Computed properties of Ag2AlInTe4 (P2221)

Ag2AlInTe4 was modelled from AgAlTe2 (I-42d) by making a 2 + 2 superlattice of Al and In (001) planes.

r2SCAN: meta-GGA DFT (our DFT code), gave the structure
HSE06@PBE: hybrid DFT (GPAW), at the r2SCAN geometry
LDA: plane-wave DFT (our DFT code), relaxed for itself

Computing times, on virtual CPUs of a shared Intel Xeon (Granite Rapids) server
Method | k-points | One run
r2SCAN (our DFT code) | 4×4×2 | 3.5 min on 2 CPUs
r2SCAN (VASP) | 4×4×2 | not given
LDA (our DFT code) | 4×4×2 | 4.7 min on 1 CPU
HSE06@PBE (GPAW) | 2×2×1 | not given
One run is the wall time to compute the 16-atom cell from scratch, at fixed geometry with those k-points, plus any analysis of its bands, orbitals and charges, which differs between methods.

Spin-orbit coupling is left out of the properties listed below, though the crystal holds Te.

data_Ag2AlInTe4
_symmetry_space_group_name_H-M 'P2221'
_symmetry_Int_Tables_number 17
_cell_length_a 6.454
_cell_length_b 12.477
_cell_length_c 6.438
_cell_angle_alpha 90
_cell_angle_beta 90
_cell_angle_gamma 90
loop_
_atom_site_label
_atom_site_fract_x
_atom_site_fract_y
_atom_site_fract_z
In1 0.5 0.1298 0.75
Al1 0 0.6199 0.25
Ag1 0 0.1316 0.25
Ag2 0.5 0.3811 0.25
Te1 0.2396 0.2616 0.5101
Te2 0.2469 0 0
Te3 0.2286 0.5 0

Al has 4 Te at 2.64 to 2.65 Å; In has 4 Te at 2.81 Å; Ag has 4 Te at 2.80 Å.

At 0 K, LDA finds no imaginary vibration at the zone centre.

Band gap (eV): r2SCAN gives 1.04, HSE06@PBE gives 1.39, LDA gives 0.52
Formation energy (eV/atom): r2SCAN gives −0.404, LDA gives −0.248
Volume per atom (Å³): r2SCAN gives 32.40, LDA gives 30.40
Harmonic-mean electron mass (m_e): r2SCAN gives 0.111, LDA gives 0.060
Harmonic-mean hole mass (m_e): r2SCAN gives 0.24, LDA gives 0.14

In r2SCAN the gap is direct in this ordered cell; the valence edge is mainly Te p.